Relaxed structures: CrB

Biaxial strain was applied to CrB in the (001) plane. Positive strain is tensile. The atoms and the rest of the lattice relaxed, so that the only stress is the imposed one.

CrB (Cmcm), -1.6% biaxial strain in the (001) plane, relaxed in PBEsol (VASP):
{"group": "Cmcm", "cell": {"a": 2.846, "b": 7.65, "c": 2.921}, "sites": [["B", "4c", 0, 0.4348, 0.75], ["Cr", "4c", 0, 0.1461, 0.75]]}

CrB (Cmcm), -0.8% biaxial strain in the (001) plane, relaxed in PBEsol (VASP):
{"group": "Cmcm", "cell": {"a": 2.869, "b": 7.712, "c": 2.907}, "sites": [["B", "4c", 0, 0.4348, 0.25], ["Cr", "4c", 0, 0.1458, 0.25]]}

CrB (Cmcm), +0.8% biaxial strain in the (001) plane, relaxed in PBEsol (VASP):
{"group": "Cmcm", "cell": {"a": 2.915, "b": 7.836, "c": 2.881}, "sites": [["B", "4c", 0, 0.4347, 0.25], ["Cr", "4c", 0, 0.1452, 0.25]]}

CrB (Cmcm), +1.6% biaxial strain in the (001) plane, relaxed in PBEsol (VASP):
{"group": "Cmcm", "cell": {"a": 2.939, "b": 7.898, "c": 2.868}, "sites": [["B", "4c", 0, 0.4346, 0.75], ["Cr", "4c", 0, 0.1449, 0.75]]}

CrB (Cmcm), +1.6% biaxial strain in the (001) plane, relaxed in r2SCAN (VASP):
{"group": "Cmcm", "cell": {"a": 2.953, "b": 7.926, "c": 2.878}, "sites": [["B", "4c", 0, 0.4349, 0.75], ["Cr", "4c", 0, 0.1449, 0.75]]}

CrB (Cmcm), +1.6% biaxial strain in the (001) plane, other dimensions held, relaxed in PBEsol (VASP):
{"group": "Cmcm", "cell": {"a": 2.939, "b": 7.898, "c": 2.894}, "sites": [["B", "4c", 0, 0.4348, 0.75], ["Cr", "4c", 0, 0.1448, 0.75]]}
